Relaxed structures: TiSiC2

One point defect at a time was put into TiSiC2: C vacancy (next to 1 Si and 3 Ti); Ti vacancy; H interstitial. The perfect cell has 32 atoms. Its lattice was held, and the atoms relaxed.

A neutral C vacancy (next to 1 Si and 3 Ti) in TiSiC2 (P63mc), 32-atom cell, spin-polarized, relaxed in PBE (VASP):
{"group": "P3m1", "cell": {"a": 6.474, "c": 10.422}, "sites": [["C", "1b", "1/3", "2/3", 0.259], ["C", "1c", "2/3", "1/3", 0.4829], ["C", "1c", "2/3", "1/3", 0.9893], ["C", "3d", 0.0003, 0.5001, 0.7518], ["C", "3d", 0.1658, 0.3316, 0.496], ["C", "3d", 0.1671, 0.3341, 0.981], ["C", "3d", 0.3285, 0.1643, 0.2573], ["Si", "1a", 0, 0, 0.9338], ["Si", "1b", "1/3", "2/3", 0.4444], ["Si", "3d", 0.3281, 0.1641, 0.4404], ["Si", "3d", 0.5015, 0.0029, 0.933], ["Ti", "1c", "2/3", "1/3", 0.1984], ["Ti", "1c", "2/3", "1/3", 0.6824], ["Ti", "3d", 0.1569, 0.3138, 0.7051], ["Ti", "3d", 0.1666, 0.3331, 0.1891]]}

A neutral Ti vacancy in TiSiC2 (P63mc), 32-atom cell, spin-polarized, relaxed in PBE (VASP):
{"group": "P3m1", "cell": {"a": 6.474, "c": 10.422}, "sites": [["C", "1a", 0, 0, 0.4698], ["C", "1a", 0, 0, 0.9903], ["C", "1b", "1/3", "2/3", 0.7598], ["C", "1c", "2/3", "1/3", 0.2576], ["C", "3d", 0.0003, 0.5002, 0.4876], ["C", "3d", 0.1667, 0.3334, 0.256], ["C", "3d", 0.3434, 0.1717, 0.7605], ["C", "3d", 0.5001, 0.0001, 0.9911], ["Si", "1b", "1/3", "2/3", 0.9398], ["Si", "1c", "2/3", "1/3", 0.4375], ["Si", "3d", 0.1679, 0.3358, 0.4371], ["Si", "3d", 0.3302, 0.1651, 0.9392], ["Ti", "1a", 0, 0, 0.1938], ["Ti", "3d", 0.0018, 0.5009, 0.6908], ["Ti", "3d", 0.5006, 0.0012, 0.1931]]}
